WNb3S4Se2Te2 (P3m1)

WNb3S4Se2Te2 was modelled from WMo3S4Se2Te2 (P3m1) by rearranging the Se and Te atoms into a pattern of space group P3m1, then replacing Mo by Nb.

We optimised the atoms and lattice with plane-wave r2SCAN+D3(BJ) in VASP, keeping the symmetry. For comparison we relaxed it with rev-vdW-DF2 (VASP).

Computing times, on virtual CPUs of a shared Intel Xeon server
Method | k-points | One run
r2SCAN+D3(BJ) (VASP) | 12×12×1 | not given
r2SCAN+D3(BJ) (GPAW) | 12×12×1 | 2.9 h on 8 CPUs
rev-vdW-DF2 (VASP) | 12×12×1 | not given
TASK (VASP) | 12×12×1 | not given
PBEsol+DMFT (w2dynamics) | 12×12×1 | not given
One run is the wall time to compute the 24-atom cell from scratch, at fixed geometry with those k-points, plus any analysis of its bands, orbitals and charges, which differs between methods. DMFT's k-points and times are for primitive cells, which can have fewer atoms, and one run covers its bands and all the iterations of its loop.

The formation energy's elemental references include the S8 molecule. The density of states is a broadened average over interpolated bands, and can be 20% or more from the value at the Fermi level itself.

The crystal is trigonal (P3m1). Its primitive cell in POSCAR format:
WNb3S4Se2Te2
1.0
3.3895 0 0
-1.6947 2.9354 0
0 0 51.5916
S Se Te Nb W
8 4 4 6 2
Direct
0.3333 0.6667 0.0273
0.3333 0.6667 0.5271
0.3333 0.6667 0.2186
0.3333 0.6667 0.7186
0.3333 0.6667 0.2779
0.3333 0.6667 0.7779
0.3333 0.6667 0.4692
0.3333 0.6667 0.9694
0 0 0.0867
0 0 0.5865
0 0 0.3355
0 0 0.91
0 0 0.1569
0 0 0.6568
0 0 0.8398
0 0 0.4055
0 0 0.2482
0 0 0.7483
0.3333 0.6667 0.1187
0.3333 0.6667 0.6186
0.3333 0.6667 0.3673
0.3333 0.6667 0.878
0 0 0.9984
0 0 0.4982

Property | r2SCAN+D3(BJ) | rev-vdW-DF2
Formation energy (eV/atom) | −0.862 | −0.805
Volume per atom (Å³) | 21.39 | 21.23
Density of states within 0.4 eV of E_F (states/eV per atom) | 0.63 | 0.69

It has no band gap in r2SCAN+D3(BJ), and the states at the Fermi level are mainly Nb d. Dynamical mean-field theory (PBEsol+DMFT in w2dynamics; U = 3 eV and J = 0.48 eV on Nb d; a static U of 3 eV on S p and 3 eV on Se p and 2 eV on Te p) describes the paramagnet at 600 K. Such results depend on U and J, and some true Mott insulators stay metals. The paramagnet is a Fermi liquid. It has a mass enhancement of 1.2 and no large unscreened d moment.